Relaxed structures: Pd3Cd

Superlattices of Pd3Cd and Ni3Cd were built with (0001) interfaces. Each has n planes of Pd and then n of Ni, and n was varied. Each stands free: its atoms and lattice relaxed, so the two kinds of layer share one in-plane lattice. The two pure crystals are given unstrained, in the same structure.

Pd3Cd (P63/mmc), relaxed in HSE03:
{"group": "P6_3/mmc", "cell": {"a": 5.659, "c": 4.635}, "sites": [["Cd", "2c", "1/3", "2/3", 0.25], ["Pd", "6h", 0.1658, 0.3317, 0.75]]}

Ni3Pd3Cd2 (P-6m2), 1 + 1 superlattice, spin-polarized, unstable to distortion according to a learned potential, relaxed in PBEsol:
{"group": "P-6m2", "cell": {"a": 5.486, "c": 4.347}, "sites": [["Cd", "1d", "1/3", "2/3", 0.5], ["Cd", "1e", "2/3", "1/3", 0], ["Ni", "3j", 0.1552, 0.3105, 0], ["Pd", "3k", 0.3252, 0.1626, 0.5]]}

Ni3Pd3Cd2 (P-6m2), 1 + 1 superlattice, spin-polarized, unstable to distortion according to a learned potential, relaxed in HSE06:
{"group": "P-6m2", "cell": {"a": 5.678, "c": 4.397}, "sites": [["Cd", "1d", "1/3", "2/3", 0.5], ["Cd", "1e", "2/3", "1/3", 0], ["Ni", "3j", 0.1525, 0.3049, 0], ["Pd", "3k", 0.3275, 0.1637, 0.5]]}

Ni3Pd3Cd2 (P-6m2), 1 + 1 superlattice, spin-polarized, unstable to distortion according to a learned potential, relaxed in HSE03:
{"group": "P-6m2", "cell": {"a": 5.679, "c": 4.402}, "sites": [["Cd", "1d", "1/3", "2/3", 0.5], ["Cd", "1e", "2/3", "1/3", 0], ["Ni", "3j", 0.1525, 0.305, 0], ["Pd", "3k", 0.3274, 0.1637, 0.5]]}

Ni3Pd3Cd2 (P-3m1), 2 + 2 superlattice, spin-polarized, relaxed in PBEsol:
{"group": "P-3m1", "cell": {"a": 5.498, "c": 8.646}, "sites": [["Cd", "2d", "1/3", "2/3", 0.3579], ["Cd", "2d", "1/3", "2/3", 0.8918], ["Ni", "6i", 0.149, 0.298, 0.1163], ["Pd", "6i", 0.1654, 0.3308, 0.6334]]}

Ni3Pd3Cd2 (P-3m1), 2 + 2 superlattice, spin-polarized, relaxed in HSE06:
{"group": "P-3m1", "cell": {"a": 5.614, "c": 8.744}, "sites": [["Cd", "2d", "1/3", "2/3", 0.3629], ["Cd", "2d", "1/3", "2/3", 0.8883], ["Ni", "6i", 0.1473, 0.2945, 0.1149], ["Pd", "6i", 0.1652, 0.3303, 0.6343]]}

Ni3Pd3Cd2 (P-3m1), 2 + 2 superlattice, spin-polarized, relaxed in HSE03:
{"group": "P-3m1", "cell": {"a": 5.616, "c": 8.753}, "sites": [["Cd", "2d", "1/3", "2/3", 0.363], ["Cd", "2d", "1/3", "2/3", 0.8884], ["Ni", "6i", 0.1473, 0.2946, 0.1151], ["Pd", "6i", 0.1651, 0.3302, 0.6343]]}

Ni3Cd (P63/mmc), spin-polarized, relaxed in r2SCAN:
{"group": "P6_3/mmc", "cell": {"a": 5.276, "c": 4.192}, "sites": [["Cd", "2c", "1/3", "2/3", 0.25], ["Ni", "6h", 0.1551, 0.3102, 0.75]]}

Ni3Cd (P63/mmc), spin-polarized, relaxed in PBEsol:
{"group": "P6_3/mmc", "cell": {"a": 5.233, "c": 4.177}, "sites": [["Cd", "2c", "1/3", "2/3", 0.25], ["Ni", "6h", 0.1563, 0.3125, 0.75]]}

Ni3Cd (P63/mmc), spin-polarized, relaxed in HSE03 (doubtful):
{"group": "P6_3/mmc", "cell": {"a": 5.386, "c": 4.249}, "sites": [["Cd", "2c", "1/3", "2/3", 0.25], ["Ni", "6h", 0.1562, 0.3124, 0.75]]}
